Relaxed structures: Cu2GaAlSe4

The Cu and Ga atoms of Cu2GaAlSe4 were arranged in different patterns on the sites that they share. All patterns used one cell of 16 atoms with 6 of these sites, and the atoms and the lattice relaxed.

Cu2GaAlSe4 (Fmm2), relaxed in r2SCAN (VASP):
{"group": "Fmm2", "cell": {"a": 7.835, "b": 7.842, "c": 11.292}, "sites": [["Al", "4a", 0, 0, 0.5], ["Cu", "8b", 0.25, 0.25, 0.2502], ["Ga", "4a", 0, 0, 0], ["Se", "8c", 0, 0.2479, 0.627], ["Se", "8d", 0.2479, 0, 0.3728]]}

Cu2GaAlSe4 (Fmm2), relaxed in PBEsol (VASP):
{"group": "Fmm2", "cell": {"a": 7.826, "b": 7.831, "c": 11.184}, "sites": [["Al", "4a", 0, 0, 0.5001], ["Cu", "8b", 0.25, 0.25, 0.25], ["Ga", "4a", 0, 0, 0], ["Se", "8c", 0, 0.2484, 0.6292], ["Se", "8d", 0.2484, 0, 0.3708]]}

Cu2GaAlSe4 (C2), relaxed in r2SCAN (VASP):
{"group": "C2", "cell": {"a": 7.924, "b": 11.062, "c": 5.605, "beta": 134.98}, "sites": [["Al", "2a", 0, 0.5002, 0], ["Cu", "2a", 0, 0.9997, 0], ["Cu", "2b", 0, 0.7497, 0.5], ["Ga", "2b", 0, 0.2501, 0.5], ["Se", "4c", 0.2483, 0.624, 0.998], ["Se", "4c", 0.2497, 0.8761, 0.5019]]}

Cu2GaAlSe4 (C2), relaxed in PBEsol (VASP):
{"group": "C2", "cell": {"a": 7.878, "b": 11.047, "c": 5.572, "beta": 134.99}, "sites": [["Al", "2a", 0, 0.5, 0], ["Cu", "2a", 0, 0, 0], ["Cu", "2b", 0, 0.75, 0.5], ["Ga", "2b", 0, 0.25, 0.5], ["Se", "4c", 0.2451, 0.8758, 0.9937], ["Se", "4c", 0.2486, 0.6242, 0.5036]]}

Cu2GaAlSe4 (Ama2), relaxed in PBEsol (VASP):
{"group": "Ama2", "cell": {"a": 7.895, "b": 7.865, "c": 11.093}, "sites": [["Al", "4b", 0.25, 0.2706, 0.2491], ["Cu", "4a", 0, 0, 0.5073], ["Cu", "4b", 0.25, 0.2391, 0.7525], ["Ga", "4a", 0, 0, 0.9899], ["Se", "4b", 0.25, 0.0043, 0.6211], ["Se", "4b", 0.25, 0.4979, 0.6305], ["Se", "8c", 0.0007, 0.2609, 0.8747]]}

Cu2GaAlSe4 (Aem2), relaxed in PBEsol (VASP):
{"group": "Aem2", "cell": {"a": 7.874, "b": 7.896, "c": 11.092}, "sites": [["Al", "4c", 0.2633, 0.25, 0.2505], ["Cu", "4b", 0.5, 0, 0.4916], ["Cu", "4c", 0.252, 0.25, 0.749], ["Ga", "4a", 0, 0, 0.0106], ["Se", "4c", 0.0001, 0.25, 0.873], ["Se", "4c", 0.4954, 0.25, 0.8742], ["Se", "8d", 0.2588, 0.0021, 0.6256]]}
